Relaxed structures: HZn2BO4

One point defect at a time was put into HZn2BO4: B vacancy; O vacancy (site 4 of 4); Zn vacancy (site 2 of 2). The perfect cell has 32 atoms. Its lattice was held, and the atoms relaxed.

HZn2BO4 (P21), relaxed in r2SCAN:
{"group": "P2_1", "cell": {"a": 5.669, "b": 4.921, "c": 6.806, "beta": 98.31}, "sites": [["B", "2a", 0.3268, 0.0006, 0.2078], ["H", "2a", 0.0209, 0.1768, 0.5344], ["O", "2a", 0.0823, 0.0158, 0.6088], ["O", "2a", 0.1553, 0.1361, 0.0816], ["O", "2a", 0.3455, 0.7228, 0.1922], ["O", "2a", 0.472, 0.136, 0.3549], ["Zn", "2a", 0.0571, 0.4985, 0.1454], ["Zn", "2a", 0.4273, 0.0156, 0.6278]]}

HZn2BO4 (P21), relaxed in PBEsol:
{"group": "P2_1", "cell": {"a": 5.662, "b": 4.908, "c": 6.833, "beta": 98.76}, "sites": [["B", "2a", 0.326, 0.0006, 0.2084], ["H", "2a", 0.0187, 0.1802, 0.5323], ["O", "2a", 0.0798, 0.0131, 0.6055], ["O", "2a", 0.1546, 0.1371, 0.0806], ["O", "2a", 0.3449, 0.7212, 0.1932], ["O", "2a", 0.4723, 0.1363, 0.3562], ["Zn", "2a", 0.055, 0.498, 0.1479], ["Zn", "2a", 0.4261, 0.0157, 0.6265]]}

A neutral B vacancy in HZn2BO4 (P21), 32-atom cell, spin-polarized, relaxed in r2SCAN:
31
Lattice="-5.6691 4.9214 0.0379 -5.6691 -4.9214 0.0379 4.73 0 6.7032" pbc="T T T"
O -4.877 0.683 0.608
Zn -5.441 2.507 1.04
O -3.668 3.264 1.008
Zn -5.605 -2.338 1.089
O -5.089 -4.214 1.227
O -3.918 -1.366 1.259
B -4.006 -0.001 1.42
O -3.784 -4.3 1.971
Zn -2.861 -2.525 2.367
O -3.294 0.625 2.411
Zn -2.792 2.517 2.523
O -6.591 2.445 2.61
O -6.539 -2.208 2.771
H -0.727 -1.677 3.099
H -6.293 -1.447 3.323
H -0.418 0.766 3.529
H -5.953 0.93 3.902
O -0.107 0.033 4.087
Zn 1.815 0.099 4.053
O -3.207 -1.847 4.253
Zn -3.71 0.035 4.268
O -3.23 3.193 4.332
O -5.633 0.176 4.427
B -2.524 -2.507 5.246
O -2.602 -3.88 5.304
B -2.533 2.544 5.332
O -2.612 1.167 5.4
Zn -1.087 0.002 5.768
O -1.704 -1.827 6.123
Zn -6.653 0.073 6.083
O -1.74 3.213 6.237

A neutral B vacancy in HZn2BO4 (P21), 32-atom cell, spin-polarized, relaxed in PBEsol:
31
Lattice="-5.6618 4.9075 0.0622 -5.6618 -4.9075 0.0622 4.6953 0 6.7019" pbc="T T T"
O -4.872 0.694 0.637
Zn -5.664 -2.303 1.131
Zn -5.363 2.545 1.095
O -3.654 3.373 1.125
O -5.124 -4.184 1.206
O -3.946 -1.378 1.283
B -4.012 -0.004 1.45
O -3.864 -4.308 1.915
Zn -2.852 -2.513 2.361
O -3.282 0.607 2.441
Zn -2.794 2.508 2.544
O -6.584 2.413 2.641
O -6.514 -2.283 2.863
H -0.743 -1.678 3.11
H -6.265 -1.49 3.402
H -0.42 0.884 3.586
H -5.986 0.886 3.878
O -0.131 0.083 4.097
Zn 1.777 0.077 4.102
O -3.217 -1.853 4.245
Zn -3.728 0.03 4.283
O -5.664 0.112 4.404
O -3.243 3.177 4.367
O -2.6 -3.877 5.31
B -2.534 -2.499 5.252
O -2.649 1.146 5.44
B -2.546 2.525 5.37
Zn -1.099 0.021 5.789
O -1.735 -1.804 6.14
Zn -6.649 0.054 6.091
O -1.74 3.188 6.272

A neutral O vacancy (site 4 of 4) in HZn2BO4 (P21), 32-atom cell, relaxed in r2SCAN:
31
Lattice="-5.6691 4.9214 0.0379 -5.6691 -4.9214 0.0379 4.73 0 6.7032" pbc="T T T"
O -4.825 0.654 0.605
O -4.923 -4.184 0.725
Zn -5.544 -2.35 1.003
Zn -5.474 2.442 1.058
O -3.88 -1.406 1.366
B -3.964 -0.034 1.44
O -3.944 3.688 1.544
B -9.759 0.121 1.635
O -3.263 0.663 2.396
Zn -2.992 -2.844 2.48
O -6.668 2.353 2.595
Zn -2.776 2.519 2.587
O -6.519 -2.291 2.679
H -0.852 -1.755 3.068
H -6.232 -1.52 3.207
H -0.385 0.903 3.593
H -5.999 0.868 3.688
Zn 1.893 0.157 3.959
O -0.061 0.13 4.089
Zn -3.746 0.034 4.223
O -5.696 0.101 4.213
O -3.238 -1.834 4.261
O -3.228 3.213 4.387
B -2.566 -2.469 5.27
B -2.537 2.509 5.345
O -2.67 -3.838 5.367
O -2.661 1.135 5.41
Zn -1.064 0.027 5.745
Zn -6.763 0.022 5.851
O -1.757 -1.764 6.136
O -1.653 3.135 6.194

A neutral O vacancy (site 4 of 4) in HZn2BO4 (P21), 32-atom cell, relaxed in PBEsol:
31
Lattice="-5.6618 4.9075 0.0622 -5.6618 -4.9075 0.0622 4.6953 0 6.7019" pbc="T T T"
O -4.818 0.657 0.615
O -4.926 -4.168 0.748
Zn -5.558 -2.343 1.051
Zn -5.482 2.427 1.093
O -3.884 -1.41 1.391
B -3.967 -0.034 1.463
O -3.951 3.672 1.573
B -9.764 0.122 1.697
O -3.269 0.665 2.425
Zn -3.002 -2.842 2.506
Zn -2.777 2.516 2.617
O -6.51 -2.293 2.743
O -6.654 2.296 2.651
H -0.848 -1.782 3.1
H -6.227 -1.491 3.262
H -0.401 0.956 3.6
H -6.033 0.853 3.694
Zn 1.867 0.166 3.948
O -0.085 0.151 4.086
Zn -3.769 0.037 4.241
O -5.723 0.065 4.22
O -3.231 -1.82 4.27
O -3.249 3.21 4.406
B -2.567 -2.458 5.288
O -2.675 -3.83 5.379
O -2.686 1.128 5.434
B -2.561 2.505 5.37
Zn -1.075 0.032 5.745
Zn -6.761 0.019 5.883
O -1.772 -1.749 6.168
O -1.685 3.133 6.233

A neutral Zn vacancy (site 2 of 2) in HZn2BO4 (P21), 32-atom cell, spin-polarized, relaxed in r2SCAN:
31
Lattice="-5.6691 4.9214 0.0379 -5.6691 -4.9214 0.0379 4.73 0 6.7032" pbc="T T T"
O -4.967 -4.253 0.595
O -4.841 0.656 0.567
Zn -5.478 -2.44 1.059
Zn -5.522 2.414 1.06
O -3.942 3.544 1.264
O -3.891 -1.349 1.435
B -9.682 -0.003 1.385
B -4.012 0.019 1.467
O -8.828 0.668 2.168
O -3.382 0.743 2.45
Zn -2.777 -2.466 2.609
Zn -2.832 2.652 2.556
O -6.567 -2.279 2.655
O -6.504 2.516 2.709
H -0.569 -1.555 3.112
H -6.262 -1.508 3.17
H -0.45 0.771 3.415
H -6.028 0.903 3.684
O -0.285 -0.07 3.872
O -5.766 0.11 4.196
Zn -3.826 0.073 4.28
O -3.262 -1.792 4.419
O -3.335 2.948 4.439
B -2.557 -2.386 5.428
B -2.556 2.374 5.397
O -2.633 1.01 5.502
Zn -0.861 0.003 5.635
O -2.7 -3.711 5.694
Zn -6.898 0 5.779
O -1.641 -1.709 6.192
O -1.708 3.098 6.177

A neutral Zn vacancy (site 2 of 2) in HZn2BO4 (P21), 32-atom cell, spin-polarized, relaxed in PBEsol:
31
Lattice="-5.6618 4.9075 0.0622 -5.6618 -4.9075 0.0622 4.6953 0 6.7019" pbc="T T T"
O -4.954 -4.244 0.591
O -4.841 0.661 0.593
Zn -5.496 -2.451 1.087
Zn -5.534 2.412 1.113
O -3.939 3.526 1.305
B -9.667 -0.002 1.418
O -3.905 -1.357 1.46
B -4.018 0.014 1.495
O -8.802 0.674 2.191
O -3.378 0.735 2.477
Zn -2.78 -2.454 2.639
Zn -2.824 2.645 2.602
O -6.545 -2.311 2.707
O -6.497 2.506 2.772
H -6.239 -1.514 3.214
H -0.58 -1.522 3.156
H -0.499 0.774 3.435
H -6.049 0.915 3.692
O -0.348 -0.087 3.896
O -5.785 0.091 4.19
Zn -3.847 0.09 4.31
O -3.269 -1.772 4.429
O -3.311 2.98 4.448
B -2.569 -2.386 5.444
B -2.573 2.377 5.412
O -2.672 1.008 5.548
O -2.704 -3.715 5.669
Zn -0.915 0.009 5.664
Zn -6.909 -0.015 5.785
O -1.685 -1.691 6.241
O -1.712 3.085 6.214
